NbRuO4 (Pmn21)

This crystal was modelled from RuO2 (P42/mnm) by making a 2 + 2 superlattice of Ru and Nb (100) planes.

Structure relaxed by r2SCAN in the program VASP. Also run on that structure: vdW-DF-cx (VASP). Relaxed separately: PBEsol (Quantum ESPRESSO) and the machine-learned potential MACE-MPA-0.

Computing times, on virtual CPUs of a shared Intel Xeon server
Method | k-points | One run
r2SCAN (VASP) | 9×7×3 | not given
r2SCAN (GPAW) | 9×7×3 | 5.1 min on 8 CPUs
PBEsol (Quantum ESPRESSO) | 9×7×3 | not given
vdW-DF-cx (VASP) | 9×7×3 | not given
SCAN+rVV10 (VASP) | 9×7×3 | not given
SCAN (VASP) | 9×7×3 | not given
MACE-MPA-0 | n/a | under 1 s on 1 CPU
PBEsol+DMFT (w2dynamics) | 12×8×4 | not given
One run is the wall time to compute the 12-atom cell from scratch, at fixed geometry with those k-points, plus any analysis of its bands, orbitals and charges, which differs between methods. DMFT's k-points and times are for primitive cells, which can have fewer atoms, and one run covers its bands and all the iterations of its loop.

The density of states is a broadened average over interpolated bands, and can be 20% or more from the value at the Fermi level itself.

{"space_group": "Pmn21 (No. 31)", "abc_angstrom": [3.095, 9.42, 4.648], "angles": [90, 90, 90], "sites": [["O", "2a", 0, 0.0298, 0.3069], ["O", "2a", 0, 0.5244, 0.3035], ["O", "2a", 0, 0.2194, 0.7007], ["O", "2a", 0, 0.7204, 0.7073], ["Nb", "2a", 0, 0.8614, 0.9856], ["Ru", "2a", 0, 0.3895, 0.996]]}

At 0 K, MACE-MPA-0 finds a vibration that is very soft or unstable.

Property | Method and value
Formation energy (eV/atom) | r2SCAN gives −2.115, PBEsol gives −1.932, MACE-MPA-0 gives −1.919
Volume per atom (Å³) | r2SCAN gives 11.29, PBEsol gives 11.09, MACE-MPA-0 gives 11.75
Density of states within 0.4 eV of E_F (states/eV per atom) | r2SCAN gives 0.38, PBEsol gives 0.46, vdW-DF-cx gives 0.44

It has no band gap in r2SCAN, and the states at the Fermi level are mainly Ru d and Nb d. Dynamical mean-field theory (PBEsol+DMFT in w2dynamics; U = 3.1 eV and J = 0.48 eV on Nb d; U = 4.8 eV and J = 0.62 eV on Ru d; a static U of 8 eV on O p) describes the paramagnet at 600 K. Such results depend on U and J, and some true Mott insulators stay metals. The paramagnet is a Fermi liquid. It has a mass enhancement of 1.5 and no large unscreened d moment.